Relaxed structures: ZnO

One point defect at a time was put into ZnO: O vacancy; Zn vacancy; O interstitial. The perfect cell has 32 atoms. Its lattice was held, and the atoms relaxed.

A neutral O vacancy in ZnO (F-43m), 32-atom cell, relaxed in PBEsol (VASP):
{"group": "I-43m", "cell": {"a": 9.117}, "sites": [["O", "6b", 0, 0, 0.5], ["O", "24g", 0.0019, 0.2462, 0.2462], ["Zn", "8c", 0.1116, 0.1116, 0.1116], ["Zn", "24g", 0.125, 0.3735, 0.3735]]}

A neutral Zn vacancy in ZnO (F-43m), 32-atom cell, spin-polarized, relaxed in PBEsol (VASP):
{"group": "I-43m", "cell": {"a": 9.117}, "sites": [["O", "8c", 0.1365, 0.1365, 0.8635], ["O", "24g", 0.1238, 0.3752, 0.6248], ["Zn", "6b", 0, 0, 0.5], ["Zn", "24g", 0.0008, 0.2475, 0.2475]]}

A neutral O interstitial in ZnO (F-43m), 32-atom cell, relaxed in PBEsol (VASP):
33
Lattice="4.5586 -4.5586 -4.5586 4.5586 4.5586 -4.5586 4.5586 -4.5586 4.5586" pbc="T T T"
O 7.959 -3.408 -5.682
O 10.254 -1.242 -5.632
Zn 6.981 -2.059 -4.701
Zn 4.561 0.01 -4.555
Zn 6.833 2.266 -4.556
Zn 9.067 -4.527 -4.498
O 5.712 -4.146 -3.432
O 10.254 -3.419 -3.419
O 5.709 -2.687 -3.408
O 8.046 -1.035 -3.417
O 5.697 1.139 -3.419
Zn 11.441 -4.528 -2.341
Zn 9.067 -2.311 -2.339
Zn 6.833 0.011 -2.282
Zn 4.561 2.268 -2.284
Zn 9.178 -6.871 -2.233
Zn 6.98 -4.778 -2.138
Zn 4.416 -2.064 -2.136
O 10.254 -5.597 -1.207
O 3.435 -3.412 -1.158
O 7.959 -3.43 -1.157
O 10.257 -1.244 -1.207
O 7.994 -7.985 -1.121
O 5.698 -1.036 -1.071
Zn 8.976 -0.214 -0.142
Zn 4.62 -4.526 -0.046
Zn 6.777 -2.31 -0.048
Zn 6.882 -6.869 0.061
O 7.91 -5.598 1.14
O 5.7 -3.419 1.14
O 3.486 -1.245 1.137
O 7.911 -1.24 1.14
Zn 6.777 -4.528 2.328
